Relaxed structures: CaNiSi2

In CaNiSi2, every Ni atom was replaced by Cu, Pt or Au. Each began in the structure of CaNiSi2, and the atoms and the lattice relaxed within its symmetry.

CaNiSi2 (P63/mmc), relaxed in AM05 (VASP):
{"group": "P6_3/mmc", "cell": {"a": 3.85, "c": 10.483}, "sites": [["Ca", "2c", "1/3", "2/3", 0.25], ["Ni", "2a", 0, 0, 0], ["Si", "4f", "1/3", "2/3", 0.5625]]}

CaNiSi2 (P63/mmc), relaxed in SOGGA (VASP):
{"group": "P6_3/mmc", "cell": {"a": 3.845, "c": 10.437}, "sites": [["Ca", "2c", "1/3", "2/3", 0.25], ["Ni", "2a", 0, 0, 0], ["Si", "4f", "1/3", "2/3", 0.5628]]}

CaCuSi2 (P63/mmc), relaxed in PBEsol (our DFT code):
{"group": "P6_3/mmc", "cell": {"a": 3.894, "c": 10.893}, "sites": [["Ca", "2c", "1/3", "2/3", 0.25], ["Cu", "2a", 0, 0, 0], ["Si", "4f", "1/3", "2/3", 0.5694]]}

CaCuSi2 (P63/mmc), relaxed in AM05 (VASP):
{"group": "P6_3/mmc", "cell": {"a": 3.9, "c": 10.856}, "sites": [["Ca", "2c", "1/3", "2/3", 0.25], ["Cu", "2a", 0, 0, 0], ["Si", "4f", "1/3", "2/3", 0.5685]]}

CaCuSi2 (P63/mmc), relaxed in SOGGA (VASP):
{"group": "P6_3/mmc", "cell": {"a": 3.895, "c": 10.798}, "sites": [["Ca", "2c", "1/3", "2/3", 0.25], ["Cu", "2a", 0, 0, 0], ["Si", "4f", "1/3", "2/3", 0.5687]]}

CaCuSi2 (P63/mmc), relaxed in r2SCAN+rVV10 (our DFT code):
{"group": "P6_3/mmc", "cell": {"a": 3.893, "c": 11.05}, "sites": [["Ca", "2c", "1/3", "2/3", 0.25], ["Cu", "2a", 0, 0, 0], ["Si", "4f", "1/3", "2/3", 0.5683]]}

CaPtSi2 (P63/mmc), relaxed in PBEsol (our DFT code):
{"group": "P6_3/mmc", "cell": {"a": 4.081, "c": 9.891}, "sites": [["Ca", "2c", "1/3", "2/3", 0.25], ["Pt", "2a", 0, 0, 0], ["Si", "4f", "1/3", "2/3", 0.5756]]}

CaPtSi2 (P63/mmc), relaxed in AM05 (VASP):
{"group": "P6_3/mmc", "cell": {"a": 4.08, "c": 9.859}, "sites": [["Ca", "2c", "1/3", "2/3", 0.25], ["Pt", "2a", 0, 0, 0], ["Si", "4f", "1/3", "2/3", 0.5745]]}

CaPtSi2 (P63/mmc), relaxed in SOGGA (VASP):
{"group": "P6_3/mmc", "cell": {"a": 4.081, "c": 9.717}, "sites": [["Ca", "2c", "1/3", "2/3", 0.25], ["Pt", "2a", 0, 0, 0], ["Si", "4f", "1/3", "2/3", 0.5756]]}

CaPtSi2 (P63/mmc), relaxed in r2SCAN+rVV10 (our DFT code):
{"group": "P6_3/mmc", "cell": {"a": 4.068, "c": 10.245}, "sites": [["Ca", "2c", "1/3", "2/3", 0.25], ["Pt", "2a", 0, 0, 0], ["Si", "4f", "1/3", "2/3", 0.5735]]}

CaAuSi2 (P63/mmc), relaxed in PBEsol (our DFT code):
{"group": "P6_3/mmc", "cell": {"a": 4.12, "c": 10.763}, "sites": [["Au", "2a", 0, 0, 0], ["Ca", "2c", "1/3", "2/3", 0.25], ["Si", "4f", "1/3", "2/3", 0.5799]]}

CaAuSi2 (P63/mmc), relaxed in AM05 (VASP):
{"group": "P6_3/mmc", "cell": {"a": 4.121, "c": 10.725}, "sites": [["Au", "2a", 0, 0, 0], ["Ca", "2c", "1/3", "2/3", 0.25], ["Si", "4f", "1/3", "2/3", 0.5784]]}

CaAuSi2 (P63/mmc), relaxed in SOGGA (VASP):
{"group": "P6_3/mmc", "cell": {"a": 4.121, "c": 10.616}, "sites": [["Au", "2a", 0, 0, 0], ["Ca", "2c", "1/3", "2/3", 0.25], ["Si", "4f", "1/3", "2/3", 0.5785]]}

CaAuSi2 (P63/mmc), relaxed in r2SCAN+rVV10 (our DFT code):
{"group": "P6_3/mmc", "cell": {"a": 4.105, "c": 11.03}, "sites": [["Au", "2a", 0, 0, 0], ["Ca", "2c", "1/3", "2/3", 0.25], ["Si", "4f", "1/3", "2/3", 0.5794]]}

CaPtSi2 (P63/mmc), held on the lattice of CaNiSi2, relaxed in r2SCAN (our DFT code):
{"group": "P6_3/mmc", "cell": {"a": 3.857, "c": 10.691}, "sites": [["Ca", "2c", "1/3", "2/3", 0.25], ["Pt", "2a", 0, 0, 0], ["Si", "4f", "1/3", "2/3", 0.5771]]}

CaPtSi2 (P63/mmc), held on the lattice of CaNiSi2, relaxed in PBEsol (our DFT code):
{"group": "P6_3/mmc", "cell": {"a": 3.848, "c": 10.495}, "sites": [["Ca", "2c", "1/3", "2/3", 0.25], ["Pt", "2a", 0, 0, 0], ["Si", "4f", "1/3", "2/3", 0.5798]]}

CaPtSi2 (P63/mmc), held on the lattice of CaNiSi2, relaxed in AM05 (VASP):
{"group": "P6_3/mmc", "cell": {"a": 3.85, "c": 10.483}, "sites": [["Ca", "2c", "1/3", "2/3", 0.25], ["Pt", "2a", 0, 0, 0], ["Si", "4f", "1/3", "2/3", 0.5786]]}

CaPtSi2 (P63/mmc), held on the lattice of CaNiSi2, relaxed in SOGGA (VASP):
{"group": "P6_3/mmc", "cell": {"a": 3.845, "c": 10.436}, "sites": [["Ca", "2c", "1/3", "2/3", 0.25], ["Pt", "2a", 0, 0, 0], ["Si", "4f", "1/3", "2/3", 0.5793]]}

CaPtSi2 (P63/mmc), held on the lattice of CaNiSi2, relaxed in r2SCAN+rVV10 (our DFT code):
{"group": "P6_3/mmc", "cell": {"a": 3.851, "c": 10.624}, "sites": [["Ca", "2c", "1/3", "2/3", 0.25], ["Pt", "2a", 0, 0, 0], ["Si", "4f", "1/3", "2/3", 0.5777]]}
